Relaxed structures: HfTiS2Se2

One point defect at a time was put into HfTiS2Se2: Se-on-S antisite; Ti interstitial; H interstitial. The perfect cell has 24 atoms. Its lattice was held, and the atoms relaxed.

A neutral Se-on-S antisite in HfTiS2Se2 (P-3m1), 24-atom cell, relaxed in PBE+D3(BJ) (VASP):
{"group": "P3m1", "cell": {"a": 7.079, "c": 11.589}, "sites": [["Hf", "1a", 0, 0, 0.9984], ["Hf", "3d", 0.5, 0.0001, 0.9992], ["S", "1c", "2/3", "1/3", 0.6206], ["S", "3d", 0.1673, 0.3346, 0.6183], ["S", "3d", 0.333, 0.1665, 0.3848], ["Se", "1b", "1/3", "2/3", 0.3705], ["Se", "1b", "1/3", "2/3", 0.8561], ["Se", "1c", "2/3", "1/3", 0.1431], ["Se", "3d", 0.1662, 0.3324, 0.1422], ["Se", "3d", 0.3338, 0.1669, 0.8555], ["Ti", "1a", 0, 0, 0.501], ["Ti", "3d", 0.5021, 0.0043, 0.5035]]}

A neutral Ti interstitial in HfTiS2Se2 (P-3m1), 24-atom cell, relaxed in PBE+D3(BJ) (VASP):
{"group": "P3m1", "cell": {"a": 7.079, "c": 11.589}, "sites": [["Hf", "1c", "2/3", "1/3", 0.0011], ["Hf", "3d", 0.1635, 0.327, 0.0059], ["S", "1a", 0, 0, 0.3889], ["S", "1b", "1/3", "2/3", 0.6182], ["S", "3d", 0.0038, 0.5019, 0.3776], ["S", "3d", 0.3334, 0.1667, 0.6184], ["Se", "1a", 0, 0, 0.8586], ["Se", "1b", "1/3", "2/3", 0.1432], ["Se", "3d", 0.0093, 0.5047, 0.8572], ["Se", "3d", 0.3361, 0.1681, 0.1471], ["Ti", "1c", "2/3", "1/3", 0.495], ["Ti", "1c", "2/3", "1/3", 0.7279], ["Ti", "3d", 0.1732, 0.3463, 0.495]]}

A neutral H interstitial in HfTiS2Se2 (P-3m1), 24-atom cell, relaxed in PBE+D3(BJ) (VASP):
{"group": "P3m1", "cell": {"a": 7.079, "c": 11.589}, "sites": [["H", "1a", 0, 0, 0.7219], ["Hf", "1b", "1/3", "2/3", 0], ["Hf", "3d", 0.3336, 0.1668, 0.9982], ["S", "1a", 0, 0, 0.6044], ["S", "1c", "2/3", "1/3", 0.3693], ["S", "3d", 0.1648, 0.3295, 0.3792], ["S", "3d", 0.5, 0.0001, 0.6117], ["Se", "1a", 0, 0, 0.141], ["Se", "1c", "2/3", "1/3", 0.8546], ["Se", "3d", 0.1681, 0.3361, 0.8552], ["Se", "3d", 0.5001, 0.0003, 0.1416], ["Ti", "1b", "1/3", "2/3", 0.487], ["Ti", "3d", 0.354, 0.177, 0.4936]]}
